Relaxed structures: K2LiAlH6

In K2LiAlH6, a fraction x of the K atoms was replaced by Na. Every composition used one cell of 10 atoms with 2 of these sites, and the atoms and the lattice relaxed.

KNaLiAlH6 (F-43m), relaxed in PBEsol:
{"group": "F-43m", "cell": {"a": 7.507}, "sites": [["Al", "4b", 0, 0, 0.5], ["H", "24f", 0, 0, 0.2644], ["K", "4d", 0.25, 0.25, 0.75], ["Li", "4a", 0, 0, 0], ["Na", "4c", 0.25, 0.25, 0.25]]}

KNaLiAlH6 (F-43m), relaxed in r2SCAN+D3(BJ)-ATM:
{"group": "F-43m", "cell": {"a": 7.492}, "sites": [["Al", "4b", 0, 0, 0.5], ["H", "24f", 0, 0, 0.266], ["K", "4c", 0.25, 0.25, 0.25], ["Li", "4a", 0, 0, 0], ["Na", "4d", 0.25, 0.25, 0.75]]}

Na2LiAlH6 (Fm-3m), relaxed in r2SCAN:
{"group": "Fm-3m", "cell": {"a": 7.29}, "sites": [["Al", "4b", 0, 0, 0.5], ["H", "24e", 0, 0, 0.2617], ["Li", "4a", 0, 0, 0], ["Na", "8c", 0.25, 0.25, 0.25]]}

Na2LiAlH6 (Fm-3m), relaxed in r2SCAN+D3(BJ)-ATM:
{"group": "Fm-3m", "cell": {"a": 7.234}, "sites": [["Al", "4b", 0, 0, 0.5], ["H", "24e", 0, 0, 0.2607], ["Li", "4a", 0, 0, 0], ["Na", "8c", 0.25, 0.25, 0.25]]}
